Orthorhombic Ba2PbP2 from first principles

This crystal was derived from Ba2PbAs2 (Cmc21; itself made from Ba2CdAs2 by substitution) by replacing As by P.

Structure relaxed by PBEsol in the program VASP. Also run on that structure: the hybrid PBE0@PBE (GPAW). Relaxed separately: the machine-learned potential PET-OMat-S.

Computing times, on virtual CPUs of a shared server
Method | k-points | One run
PBEsol (VASP) | 6×4×6 | not given
r2SCAN+D3(BJ) (VASP) | 6×4×6 | not given
PBE0@PBE (GPAW) | 3×2×3 | 4.4 min on 4 CPUs
PET-OMat-S | n/a | under 1 s on 1 CPU
One run is the wall time to compute the 10-atom cell from scratch, at fixed geometry with those k-points, plus any analysis of its bands, orbitals and charges, which differs between methods.

The PBE0@PBE k-mesh misses a band edge, which was reached by a step of 0.28 eV along the PBEsol bands. Spin-orbit coupling is left out of the properties listed below, though the crystal holds Pb. The formation energy's elemental references include orthorhombic P.

The crystal is orthorhombic (Cmc21). Its primitive cell in JSON:
{"lattice_angstrom": [[4.3274, 0.0, 0.0], [0.0, 0.0, 7.0734], [2.1637, -10.2066, 0.0]], "species": ["P", "P", "P", "P", "Ba", "Ba", "Ba", "Ba", "Pb", "Pb"], "fractional": [[0.9199, 0.4277, 0.1603], [0.0801, 0.9277, 0.8397], [0.6857, 0.4751, 0.6285], [0.3143, 0.9751, 0.3715], [0.6981, 0.9372, 0.6039], [0.3019, 0.4372, 0.3961], [0.5331, 0.2347, 0.9339], [0.4669, 0.7347, 0.0661], [0.892, 0.0593, 0.2161], [0.108, 0.5593, 0.7839]]}

Method | Band gap (eV) | Formation energy (eV/atom) | Volume per atom (Å³) | Bulk modulus (GPa)
PBEsol | 0.22 | −0.769 | 31.24 | n/a
PBE0@PBE | 1.21 | n/a | n/a | n/a
PET-OMat-S | n/a | −0.765 | 33.09 | 31

At 0 K, PET-OMat-S finds no imaginary vibration in a supercell of 80 atoms.